Cubic TiCoZn2 from first principles

TiCoZn2 was modelled from TiPdZn2 (Fm-3m) by replacing Pd by Co.

How was it computed?
Structure relaxed by PBEsol in the program Quantum ESPRESSO. Relaxed separately: the machine-learned potential MACE-MPA-0, r2SCAN (VASP) and PBE (VASP).

Computing times, on virtual CPUs of a shared server
Method | k-points | One run
PBEsol (Quantum ESPRESSO) | 12×12×12 | 89 s on 2 CPUs
PBE (VASP) | 12×12×12 | not given
r2SCAN (VASP) | 12×12×12 | not given
MACE-MPA-0 | n/a | under 1 s on 1 CPU
One run is the wall time to compute the 4-atom cell from scratch, at fixed geometry with those k-points, plus any analysis of its bands, orbitals and charges, which differs between methods.

A machine-learned potential finds that this structure, once disturbed, distorts and gains at least 69 meV per atom. The density of states is a broadened average over interpolated bands, and can be 20% or more from the value at the Fermi level itself. The properties listed below are for a state with no moment on Co. The Fermi velocity is from interpolated bands, which at times puts it 10 to 20% too low.

Where are the atoms?
data_TiCoZn2
_symmetry_space_group_name_H-M 'Fm-3m'
_symmetry_Int_Tables_number 225
_cell_length_a 5.884
_cell_length_b 5.884
_cell_length_c 5.884
_cell_angle_alpha 90
_cell_angle_beta 90
_cell_angle_gamma 90
loop_
_atom_site_label
_atom_site_fract_x
_atom_site_fract_y
_atom_site_fract_z
Ti1 0 0 0
Zn1 0.25 0.25 0.25
Co1 0 0 0.5

What does the calculation predict?
Formation energy (eV/atom): PBEsol gives −0.142, MACE-MPA-0 gives −0.122, r2SCAN gives −0.085, PBE gives −0.118
Volume per atom (Å³): PBEsol gives 12.73, MACE-MPA-0 gives 13.43, r2SCAN gives 13.01, PBE gives 13.41
Density of states at E_F (states/eV per atom): PBEsol gives 0.55, r2SCAN gives 0.54, PBE gives 0.60
Highest phonon at Γ (cm⁻¹): MACE-MPA-0 gives 252, PBE gives 283
Mean Fermi velocity (10⁵ m/s): PBEsol gives 3.6, r2SCAN gives 3.6, PBE gives 3.4

It has no band gap in PBEsol, and the states at the Fermi level are mainly Co d and Ti d.

What is known of its stability?
At 0 K, PBE finds no imaginary vibration at the zone centre, though MACE-MPA-0 finds it unstable against strain.